Crystal record: Pb2Mn2Si2O9 (C2221)

The starting structure is Materials Project mp-557611.

VASP relaxed the atoms and the lattice in PBE+U, with PBE PAW potentials (O, Si, Mn_pv, Pb_d), a 520 eV cutoff, Gaussian smearing of 0.05 eV, U = 3.9 eV on Mn d and 4×4×2 k-points along the computed cell's own vectors. r2SCAN was run once at that geometry, with no U, from the same starting spins. The spins are collinear and spin–orbit coupling is left out, so no moment has an orbital part. An atom's moment is the part within a sphere round it, so the atoms' moments needn't add up to the cell's. In a test, such moments on V to Ni lay typically 0.2 to 0.4 μB from measured ordered moments. In a test, a search of spin orders like the one below ended with antiparallel spins for three in four known antiferromagnets, and with parallel ones for seven in eight ferromagnets.

Computing times, on virtual CPUs of a shared Intel Xeon server
Method | k-points | Work | Runs | Total CPU time
PBE+U (VASP) | 4×4×2 | 1 cell of 30 atoms, relaxed | 5 | 4.1 h
r2SCAN (VASP) | 4×4×2 | 1 cell of 30 atoms, fixed geometry | 1 | 1.8 h
A total includes any relaxation, mostly from another method's geometry, and further runs for band edges, spin states, other properties or references, whose cells and meshes can differ.

The PBE+U formation energy is against the pure elements, each relaxed by the same method but with no U on Mn. It includes the fitted corrections of Wang et al. (2021) that the Materials Project uses: −0.687 eV for each O and −1.668 eV for each Mn. In a test on known compounds, such values lay typically 0.05 eV per atom from measured enthalpies, and over 0.18 in one case of ten. It doesn't show whether the crystal is stable against other compounds.

The crystal is orthorhombic, C2221 (No. 20), with a = 7.440 Å, b = 10.316 Å, c = 11.310 Å. These and the sites are of the conventional cell, and the computed one has 30 atoms.

Element | Site | Position | Spin moment in PBE+U (μB) | Spin moment in r2SCAN (μB)
O | 4b | 0, 0.3318, 1/4 | 0.01 | 0.01
O | 8c | 0.2519, 0.3723, 0.0838 | 0.00 | 0.02
O | 8c | 0.3059, 0.0532, 0.2593 | 0.00 | 0.02
O | 8c | 0.4391, 0.1409, 0.0361 | −0.02 | 0.03
O | 8c | 0.3432, 0.3167, 0.3092 | −0.03 | −0.01
Si | 8c | 0.2020, 0.3966, 0.2255 | 0.01 | 0.01
Mn | 4a | 0.5878, 0, 0 | 3.87 | 3.69
Mn | 4b | 0, 0.6754, 1/4 | 3.86 | 3.74
Pb | 8c | 0.1060, 0.1729, 0.0223 | 0.02 | 0.02

Property | Method and value
Net spin moment of the 30-atom cell | PBE+U gives 16.00 μB, r2SCAN gives 16.00 μB
Formation energy | PBE+U gives −2.296 eV/atom
Volume | PBE+U gives 14.47 Å³ per atom

In PBE+U the state given has parallel spins, and a gap at the computed k-points. Its spins started with sizes of 5 μB on Mn. The crystal was first relaxed from a start with parallel spins, and two other patterns of signs were then tried at that geometry. The first state is the one given. The nearest other had antiparallel spins that don't cancel, with a net moment of 8.00 μB for this cell, and lay 2 meV per atom of Mn above it. So small a difference leaves the true order open. The relaxation kept the symmetry of the atoms and their starting spins. Any distortions of under 0.02 Å were then averaged out.